Relaxed structures: K2CuNbS4

Films of K2CuNbS4 with (100) faces were cut to different thicknesses. Each has the bulk's composition, and bare surfaces. The in-plane lattice was held at the bulk's, and all atoms relaxed.

The (100) surface of K2CuNbS4 (Fddd), 4.1 Å film, relaxed in r2SCAN:
24
Lattice="13.3508 -0.0068 0 -6.514 11.4742 0 0 0 15.7845" pbc="T T F"
Nb 6.676 -0.004 5.968
S 0.883 0.573 5.984
S 5.954 10.894 5.984
K 10.543 2.017 6.594
K -3.706 9.45 6.594
S -1.41 5.189 6.654
S 8.247 6.278 6.654
Cu 3.419 5.734 7.25
S 5.015 0.717 7.319
S 1.822 10.751 7.319
Cu 0 0 7.892
K 6.646 3.773 7.892
Nb -3.257 5.737 7.892
K 0.191 7.694 7.892
Cu 6.676 -0.004 8.535
S 3.186 3.939 8.466
S 3.651 7.528 8.466
S 9.618 3.864 9.13
S -2.781 7.603 9.13
K -0.299 3.449 9.191
K 7.136 8.018 9.191
S 0.945 0.464 9.801
Nb 3.419 5.734 9.817
S 5.892 11.003 9.801

The (100) surface of K2CuNbS4 (Fddd), 4.1 Å film, relaxed in PBEsol:
24
Lattice="13.1516 0 0 -6.4111 11.2929 0 0 0 15.7845" pbc="T T F"
S 0.9 0.544 5.993
S 5.841 10.748 5.993
Nb 6.576 0 6.113
K 10.348 2.045 6.565
S -1.373 5.102 6.649
S 8.114 6.191 6.649
K -3.607 9.247 6.565
Cu 3.37 5.646 7.124
S 4.932 0.733 7.452
S 1.809 10.559 7.452
Cu 0 0 7.892
K 6.561 3.724 7.892
Nb -3.205 5.646 7.892
K 0.18 7.568 7.892
S 3.158 3.859 8.332
S 3.583 7.434 8.332
Cu 6.576 0 8.661
S 9.474 3.794 9.135
S -2.734 7.499 9.135
K -0.319 3.456 9.22
K 7.06 7.837 9.22
Nb 3.37 5.646 9.671
S 0.929 0.493 9.792
S 5.812 10.799 9.792

The (100) surface of K2CuNbS4 (Fddd), 5.5 Å film, relaxed in r2SCAN:
32
Lattice="13.3508 -0.0068 0 -6.514 11.4742 0 0 0 17.1577" pbc="T T F"
Nb 6.676 -0.004 5.524
S -1.371 5.481 6.512
S 8.208 5.987 6.512
S 5.081 0.909 6.763
S 1.756 10.558 6.763
Cu 3.419 5.734 6.886
K 10.712 1.414 7.013
K -3.875 10.053 7.013
S 0.547 0.934 7.052
S 6.29 10.533 7.052
Nb -3.257 5.737 7.701
S 3.2 3.875 7.986
S 3.637 7.592 7.986
Cu 6.676 -0.004 8.086
K 6.689 3.625 8.222
K 0.148 7.842 8.222
K 0.014 3.628 8.936
K 6.823 7.839 8.936
Cu 0 0 9.072
S 9.876 3.872 9.172
S -3.039 7.595 9.172
Nb 3.419 5.734 9.457
S 7.222 0.93 10.106
K 4.037 1.418 10.144
K 2.8 10.049 10.144
S -0.385 10.537 10.106
Cu -3.257 5.737 10.272
S 11.756 0.906 10.394
S -4.919 10.561 10.394
S 5.305 5.477 10.646
S 1.532 5.99 10.646
Nb 0 0 11.634

The (100) surface of K2CuNbS4 (Fddd), 5.5 Å film, relaxed in PBEsol:
32
Lattice="13.1516 0 0 -6.4111 11.2929 0 0 0 17.1577" pbc="T T F"
Nb 6.576 0 5.645
S -1.34 5.354 6.54
S 8.081 5.938 6.54
S 4.974 0.914 6.859
Cu 3.37 5.646 6.866
S 1.766 10.379 6.859
S 0.551 0.926 6.991
K 10.559 1.447 6.955
K -3.819 9.846 6.955
S 6.19 10.367 6.991
Nb -3.205 5.646 7.742
S 3.125 3.794 7.952
S 3.616 7.498 7.952
Cu 6.576 0 8.168
K 6.586 3.577 8.192
K 0.155 7.716 8.192
Cu 0 0 8.99
K 0.01 3.577 8.965
K 6.73 7.716 8.965
S 9.701 3.794 9.205
S -2.96 7.498 9.205
Nb 3.37 5.646 9.416
S 7.127 0.926 10.167
K 3.984 1.447 10.203
K 2.757 9.846 10.203
S -0.386 10.367 10.167
S 11.55 0.914 10.299
Cu -3.205 5.646 10.291
S -4.809 10.379 10.299
S 5.236 5.354 10.618
S 1.505 5.938 10.618
Nb 0 0 11.513

The (100) surface of K2CuNbS4 (Fddd), 6.9 Å film, relaxed in r2SCAN:
40
Lattice="13.3508 -0.0068 0 -6.514 11.4742 0 0 0 18.5309" pbc="T T F"
S 0.602 0.885 6.296
S 6.235 10.582 6.296
S -1.329 5.426 6.371
S 8.166 6.041 6.371
Nb 6.676 -0.004 6.522
K 10.994 1.768 6.582
K -4.157 9.699 6.582
Cu 3.419 5.734 6.705
Nb -3.257 5.737 7.515
S 4.956 0.532 7.793
S 1.881 10.935 7.793
S 2.956 3.941 7.856
S 3.882 7.526 7.856
K 6.793 3.608 8.02
K 0.044 7.859 8.02
Cu 0 0 8.323
S 9.841 3.89 8.915
S -3.003 7.577 8.915
Cu 6.676 -0.004 9.265
K -0.212 3.672 9.265
Nb 3.419 5.734 9.265
K 7.049 7.795 9.265
S 11.641 0.719 9.616
S -4.804 10.748 9.616
Cu -3.257 5.737 10.208
K 3.514 1.746 10.51
K 3.323 9.721 10.51
S 7.097 1.747 10.738
S 5.195 5.212 10.675
S 1.642 6.255 10.675
S -0.26 9.72 10.738
Nb 0 0 11.016
Cu 3.419 5.734 11.826
K 10.41 2.796 11.948
K -3.573 8.671 11.948
Nb 6.676 -0.004 12.009
S 0.721 1.815 12.16
S 9.026 5.666 12.235
S -2.188 5.801 12.235
S 6.116 9.652 12.16

The (100) surface of K2CuNbS4 (Fddd), 6.9 Å film, relaxed in PBEsol:
40
Lattice="13.1516 0 0 -6.4111 11.2929 0 0 0 18.5309" pbc="T T F"
S 0.616 0.87 6.275
S 6.125 10.422 6.275
S -1.299 5.302 6.418
S 8.04 5.99 6.418
Nb 6.576 0 6.565
K 10.849 1.807 6.562
K -4.109 9.486 6.562
Cu 3.37 5.646 6.723
Nb -3.205 5.646 7.576
S 4.857 0.532 7.823
S 1.884 10.761 7.823
S 2.915 3.855 7.856
S 3.826 7.437 7.856
K 6.675 3.546 7.976
K 0.066 7.746 7.976
Cu 0 0 8.285
S 9.669 3.817 8.972
S -2.928 7.476 8.972
Cu 6.576 0 9.265
K -0.193 3.623 9.265
Nb 3.37 5.646 9.265
K 6.934 7.669 9.265
S 11.439 0.7 9.559
S -4.698 10.593 9.559
Cu -3.205 5.646 10.246
K 3.48 1.732 10.555
K 3.261 9.56 10.555
S 7 1.749 10.707
S 5.142 5.119 10.675
S 1.599 6.173 10.675
S -0.26 9.544 10.707
Nb 0 0 10.955
Cu 3.37 5.646 11.808
Nb 6.576 0 11.966
K 10.318 2.743 11.969
K -3.577 8.549 11.969
S 0.682 1.813 12.113
S 6.059 9.479 12.113
S 8.883 5.563 12.256
S -2.142 5.729 12.256
